Relaxed structures: TaWO4

In TaWO4, every W atom was replaced by V, Ru or Ir. Each began in the structure of TaWO4, and the atoms and the lattice relaxed within its symmetry.

TaWO4 (Cmmm), relaxed in revPBE (SIESTA):
{"group": "Cmmm", "cell": {"a": 7.077, "b": 7.117, "c": 2.801}, "sites": [["O", "4h", 0.2178, 0, 0.5], ["O", "4i", 0, 0.2859, 0], ["Ta", "2a", 0, 0, 0], ["W", "2c", 0, 0.5, 0.5]]}

TaIrO4 (Cmmm), relaxed in PBE (our DFT code):
{"group": "Cmmm", "cell": {"a": 6.582, "b": 6.661, "c": 3.155}, "sites": [["Ir", "2c", 0, 0.5, 0.5], ["O", "4g", 0.1968, 0.5, 0], ["O", "4j", 0, 0.1923, 0.5], ["Ta", "2a", 0, 0, 0]]}

TaIrO4 (Cmmm), relaxed in r2SCAN (our DFT code):
{"group": "Cmmm", "cell": {"a": 6.518, "b": 6.594, "c": 3.151}, "sites": [["Ir", "2c", 0, 0.5, 0.5], ["O", "4g", 0.1976, 0.5, 0], ["O", "4j", 0, 0.1906, 0.5], ["Ta", "2a", 0, 0, 0]]}

TaIrO4 (Cmmm), relaxed in revPBE (SIESTA):
{"group": "Cmmm", "cell": {"a": 6.605, "b": 6.676, "c": 3.17}, "sites": [["Ir", "2c", 0, 0.5, 0.5], ["O", "4g", 0.1974, 0.5, 0], ["O", "4j", 0, 0.1915, 0.5], ["Ta", "2a", 0, 0, 0]]}

TaVO4 (Cmmm), held on the lattice of TaWO4, spin-polarized, relaxed in PBE (our DFT code):
{"group": "Cmmm", "cell": {"a": 7.057, "b": 7.095, "c": 2.786}, "sites": [["O", "4h", 0.2041, 0, 0.5], ["O", "4i", 0, 0.2989, 0], ["Ta", "2a", 0, 0, 0], ["V", "2c", 0, 0.5, 0.5]]}
